Relaxed structures: HfPtS2Se2

One point defect at a time was put into HfPtS2Se2: S vacancy (next to 1 Hf and 2 Pt); Pt-on-S antisite (next to 1 Hf and 2 Pt); S-on-Se antisite (next to 1 Hf and 2 Pt). The perfect cell has 24 atoms. Its lattice was held, and the atoms relaxed.

A neutral S vacancy (next to 1 Hf and 2 Pt) in HfPtS2Se2 (Pm), 24-atom cell, relaxed in rev-vdW-DF2 (VASP):
23
Lattice="-5.8938 0 5.9479 5.9535 0 6.0064 -5.9236 7.3263 -0.0292" pbc="T T T"
Se -1.436 1.821 1.066
S -4.668 3.664 2.106
Pt 0.003 1.842 3.134
Pt -5.92 5.484 3.105
Se -1.539 0 3.863
Se -1.636 3.71 3.914
S 1.701 1.834 4.906
S -4.222 5.492 4.876
S -4.252 1.783 5.025
Hf 0.234 0 5.723
Hf -5.729 3.658 5.728
Hf 0.195 3.669 5.757
Se -1.378 1.832 6.996
Se -7.302 5.494 6.967
Se -1.406 5.505 7.043
S 1.3 0 8.108
S -4.638 3.663 8.083
Pt 0.037 1.842 9.096
Pt -5.886 5.485 9.067
Se -1.572 0 9.847
Se -1.606 3.616 9.891
S -4.222 5.543 11.002
Hf 0.093 0 11.734

A neutral Pt-on-S antisite (next to 1 Hf and 2 Pt) in HfPtS2Se2 (Pm), 24-atom cell, relaxed in rev-vdW-DF2 (VASP):
24
Lattice="-5.8938 0 5.9479 5.9535 0 6.0064 -5.9236 7.3263 -0.0292" pbc="T T T"
Se -1.439 1.815 1.05
Pt 1.654 0 2.117
S -4.687 3.66 2.079
Pt 0.012 1.846 3.12
Pt -5.912 5.481 3.091
Se -1.565 0 3.856
Se -1.638 3.663 3.866
S -4.273 1.859 4.92
S -4.254 5.486 4.948
S 1.669 1.84 4.977
Hf 0.182 0 5.744
Hf -5.784 3.659 5.731
Hf 0.139 3.667 5.76
Hf -5.619 0 5.923
Se -1.487 1.794 7.013
Se -7.41 5.533 6.983
Se -1.409 5.511 7.027
S 1.261 0 8.103
S -4.657 3.666 8.056
Pt -5.932 5.487 9.03
Pt -0.009 1.84 9.059
Se -1.608 3.663 9.844
Se -1.506 0 9.966
S -4.244 5.467 10.897

A neutral S-on-Se antisite (next to 1 Hf and 2 Pt) in HfPtS2Se2 (Pm), 24-atom cell, relaxed in rev-vdW-DF2 (VASP):
24
Lattice="-5.8938 0 5.9479 5.9535 0 6.0064 -5.9236 7.3263 -0.0292" pbc="T T T"
Se -1.458 1.834 1.022
S 1.255 0 2.143
S -4.689 3.642 2.112
Pt -0.01 1.837 3.104
Pt -5.933 5.489 3.075
Se -1.597 0 3.889
Se -1.605 3.682 3.884
S -4.232 1.835 4.981
S 1.686 1.838 4.98
S -4.238 5.488 4.951
Hf -5.751 3.667 5.734
Hf 0.196 0 5.757
Hf 0.172 3.659 5.763
Se -1.413 1.817 7.014
Se -7.337 5.509 6.985
Se -1.428 5.493 6.999
S 1.312 0 8.102
S -4.659 3.684 8.089
Pt 0.033 1.811 9.092
Pt -5.891 5.516 9.062
S -1.404 0 9.872
Se -1.576 3.645 9.861
S -4.202 5.491 10.958
Hf 0.204 0 11.735
